Tetragonal Sc2PBr from first principles

This crystal was derived from In2PBr (Ima2; itself made from InTe by substitution) by replacing In by Sc.

Structure relaxed by PBEsol in the program Quantum ESPRESSO. Relaxed separately: the machine-learned potential PET-MAD-S 1.6.

Computing times, on virtual CPUs of a shared server
Method | k-points | One run
PBEsol (Quantum ESPRESSO) | 7×7×7 | 98 s on 6 CPUs
PET-MAD-S 1.6 | n/a | under 1 s on 1 CPU
One run is the wall time to compute the 8-atom cell from scratch, at fixed geometry with those k-points, plus any analysis of its bands, orbitals and charges, which differs between methods.

The cell's proportions changed by 23% as it relaxed. A machine-learned potential finds that this structure, once disturbed, distorts and gains at least 113 meV per atom. The density of states is a broadened average over interpolated bands, and can be 20% or more from the value at the Fermi level itself. The orbitals' densities at the program's own Fermi level add up to more than the PBEsol density of states. Two such values in three are over 10% too low, and some by half. The formation energy's elemental references include the Br2 molecule and orthorhombic P.

Property | Method and value
Formation energy (eV/atom) | PET-MAD-S 1.6 gives −1.060
Volume per atom (Å³) | PBEsol gives 17.99, PET-MAD-S 1.6 gives 18.66
Bulk modulus (GPa) | PET-MAD-S 1.6 gives 82
Density of states within 0.4 eV of E_F (states/eV per atom) | PBEsol gives 0.91

It has no band gap in PBEsol, and the states at the Fermi level are mainly Sc d.

At 0 K, PET-MAD-S 1.6 finds it unstable, with imaginary vibration in a supercell of 64 atoms (down to 101i cm⁻¹).

The crystal is tetragonal (P4/mmm). Its 8-atom cell in JSON:
{"lattice_angstrom": [[-3.3173, 3.3173, 3.2701], [3.3173, -3.3173, 3.2701], [3.3173, 3.3173, -3.2701]], "species": ["P", "P", "Br", "Br", "Sc", "Sc", "Sc", "Sc"], "fractional": [[0.25, 0.25, 0.5], [0.75, 0.75, 0.5], [0.75, 0.25, 0.0], [0.25, 0.75, 0.0], [0.25, 0.25, 0.0], [0.25, 0.75, 0.5], [0.75, 0.25, 0.5], [0.75, 0.75, 0.0]]}